Trigonal ZrPt3S6Se2 from first principles

ZrPt3S6Se2 was modelled from SnPt3S6Se2 (P3m1; itself made from PtS2 by substitution) by replacing Sn by Zr.

The geometry is from PBE+D3(BJ) (VASP, 450 eV cutoff) under symmetry constraints.

Computing times, on virtual CPUs of a shared server
Method | k-points | One run
PBE+D3(BJ) (VASP) | 10×10×2 | 2.7 min on 4 CPUs
One run is the wall time to compute the 12-atom cell from scratch, at fixed geometry with those k-points, plus any analysis of its bands, orbitals and charges, which differs between methods.

The density of states is a broadened average over interpolated bands, and can be 20% or more from the value at the Fermi level itself. The orbitals' densities at the program's own Fermi level add up to more than the PBE+D3(BJ) density of states. Two such values in three are over 10% too low, and some by half. The formation energy's elemental references include the S8 molecule.

Trigonal, P3m1 (No. 156), with a = 3.630 Å, c = 20.182 Å
S 1c (2/3, 1/3, 0.0696), 1c (2/3, 1/3, 0.3106), 1b (1/3, 2/3, 0.6794), 1c (2/3, 1/3, 0.5497), 1b (1/3, 2/3, 0.9526), 1c (2/3, 1/3, 0.8250)
Se 1b (1/3, 2/3, 0.1848), 1b (1/3, 2/3, 0.4242)
Zr 1a (0, 0, 0.7518)
Pt 1a (0, 0, 0.0115), 1a (0, 0, 0.2511), 1a (0, 0, 0.4898)

Property | PBE+D3(BJ)
Formation energy (eV/atom) | −0.727
Volume per atom (Å³) | 19.20
Density of states within 0.4 eV of E_F (states/eV per atom) | 0.15

It has no band gap in PBE+D3(BJ). The tight-binding model GFN1-xTB disagrees on the density of states within 0.4 eV of E_F, giving 0.41 states/eV per atom.